Monoclinic Y2Fe17C from first principles

The starting structure is Materials Project mp-1216258.

Method
VASP relaxed the atoms and the lattice in PBE, with PBE PAW potentials (C, Fe_pv, Y_sv), a 520 eV cutoff, Gaussian smearing of 0.1 eV and 4×4×4 k-points along the computed cell's own vectors. The spins are collinear and spin–orbit coupling is left out, so no moment has an orbital part. An atom's moment is the part within a sphere round it, so the atoms' moments needn't add up to the cell's. In a test, such moments on V to Ni lay typically 0.2 to 0.4 μB from measured ordered moments.

Computing times, on virtual CPUs of a shared Intel Xeon server
Method | k-points | Work | Runs | Total CPU time
PBE (VASP) | 4×4×4 | 1 cell of 20 atoms, relaxed | 2 | 98 min
A total includes any relaxation, mostly from another method's geometry, and further runs for band edges, spin states, other properties or references, whose cells and meshes can differ.

The PBE formation energy is against the pure elements, each relaxed by the same method, and has no fitted corrections. In a test on known compounds, such values lay typically 0.05 eV per atom from measured enthalpies, and over 0.18 in one case of ten. It doesn't show whether the crystal is stable against other compounds.

Structure
The crystal is monoclinic, C2/m (No. 12), with a = 9.592 Å, b = 8.592 Å, c = 6.399 Å, β = 99.0°. These and the sites are of the conventional cell, and the computed one has 20 atoms.

Element | Site | Position | Spin moment in PBE (μB)
C | 2b | 0, 1/2, 0 | −0.14
Fe | 4i | 0.3432, 0, 0.1507 | 1.96
Fe | 8j | 0.0965, 0.2467, 0.6554 | 2.49
Fe | 4i | 0.0967, 0, 0.9027 | 2.64
Fe | 2c | 0, 0, 1/2 | 2.17
Fe | 4e | 1/4, 1/4, 0 | 2.33
Fe | 4g | 0, 0.2859, 0 | 1.69
Fe | 8j | 0.1448, 0.1453, 0.2907 | 2.43
Y | 4i | 0.3395, 0, 0.6507 | −0.36

Results
Property | Method and value
Net spin moment of the 20-atom cell | PBE gives 37.34 μB
Formation energy | PBE gives −0.040 eV/atom
Volume | PBE gives 13.02 Å³ per atom

In PBE the state given has antiparallel spins that don't cancel, and no gap or one of under 0.1 eV. Its spins started with sizes of 3 μB on Fe. The crystal was relaxed from a start with parallel spins. No other order was tried, so the true one is left open. The relaxation kept the symmetry of the atoms and their starting spins. Any distortions of under 0.02 Å were then averaged out.